Relaxed structures: GaAl3O6

The Al and Ga atoms of GaAl3O6 were arranged in different patterns on the sites that they share. All patterns used one cell of 20 atoms with 8 of these sites, and the atoms and the lattice relaxed.

GaAl3O6 (R32), relaxed in PBEsol (VASP):
{"group": "R32", "cell": {"a": 4.832, "c": 26.265}, "sites": [["Al", "6c", 0, 0, 0.1985], ["Al", "6c", 0, 0, 0.3011], ["Al", "6c", 0, 0, 0.4496], ["Ga", "6c", 0, 0, 0.053], ["O", "9d", 0, 0.6844, 0], ["O", "9e", 0, 0.6939, 0.5], ["O", "18f", 0.0119, 0.3056, 0.249]]}
